Relaxed structures: MgO

Films of MgO with (0001) faces were cut to different thicknesses. Each has the bulk's composition, and bare surfaces. The in-plane lattice was held at the bulk's, and all atoms relaxed.

The (0001) surface of MgO (P63/mmc), 6.3 Å film, relaxed in PBE (GPAW):
6
Lattice="3.5223 0 0 -1.7612 3.0504 0 0 0 17.2304" pbc="T T F"
O 1.761 1.017 6.467
Mg 0 2.034 6.525
Mg 1.761 1.017 8.615
O 0 2.034 8.615
Mg 0 2.034 10.706
O 1.761 1.017 10.763

The (0001) surface of MgO (P63/mmc), 8.5 Å film, relaxed in PBE (GPAW):
8
Lattice="3.5223 0 0 -1.7612 3.0504 0 0 0 19.3456" pbc="T T F"
O 1.761 1.017 6.464
Mg 0 2.034 6.524
Mg 1.761 1.017 8.606
O 0 2.034 8.618
O 1.761 1.017 10.727
Mg 0 2.034 10.739
Mg 1.761 1.017 12.821
O 0 2.034 12.881

The (0001) surface of MgO (P63/mmc), 10.6 Å film, relaxed in PBE (GPAW):
10
Lattice="3.5223 0 0 -1.7612 3.0504 0 0 0 21.4608" pbc="T T F"
O 1.761 1.017 6.462
Mg 0 2.034 6.522
Mg 1.761 1.017 8.605
O 0 2.034 8.615
O 1.761 1.017 10.73
Mg 0 2.034 10.73
O 0 2.034 12.846
Mg 1.761 1.017 12.856
Mg 0 2.034 14.939
O 1.761 1.017 14.999

The (0001) surface of MgO (P63/mmc), 12.7 Å film, relaxed in PBE (GPAW):
12
Lattice="3.5223 0 0 -1.7612 3.0504 0 0 0 23.576" pbc="T T F"
O 1.761 1.017 6.46
Mg 0 2.034 6.52
Mg 1.761 1.017 8.602
O 0 2.034 8.613
O 1.761 1.017 10.727
Mg 0 2.034 10.729
Mg 1.761 1.017 12.847
O 0 2.034 12.849
O 1.761 1.017 14.963
Mg 0 2.034 14.974
Mg 1.761 1.017 17.056
O 0 2.034 17.116
